Relaxed structures: Sr2TiO4

In Sr2TiO4, one Ti atom in 5 was replaced by Fe or Zr. All runs used one cell of 35 atoms, in which the atoms and the lattice relaxed.

Fe substituting for Ti in Sr2TiO4 (I4/mmm), 1 in 5, spin-polarized, relaxed in PBEsol (VASP):
{"group": "I4/m", "cell": {"a": 8.615, "c": 12.472}, "sites": [["Fe", "2a", 0, 0, 0], ["O", "4c", 0, 0.5, 0], ["O", "4e", 0, 0, 0.1517], ["O", "8h", 0.0972, 0.2004, 0.5], ["O", "8h", 0.0992, 0.1954, 0], ["O", "16i", 0.102, 0.7011, 0.341], ["Sr", "4e", 0, 0, 0.3546], ["Sr", "16i", 0.0994, 0.7007, 0.1439], ["Ti", "8h", 0.1038, 0.6993, 0.5]]}

Zr substituting for Ti in Sr2TiO4 (I4/mmm), 1 in 5, relaxed in PBEsol (VASP):
{"group": "I4/m", "cell": {"a": 8.768, "c": 12.556}, "sites": [["O", "4c", 0, 0.5, 0], ["O", "4e", 0, 0, 0.166], ["O", "8h", 0.1016, 0.1984, 0.5], ["O", "8h", 0.1044, 0.2081, 0], ["O", "16i", 0.0952, 0.6989, 0.3416], ["Sr", "4e", 0, 0, 0.3568], ["Sr", "16i", 0.1017, 0.6957, 0.1461], ["Ti", "8h", 0.0961, 0.7007, 0.5], ["Zr", "2a", 0, 0, 0]]}
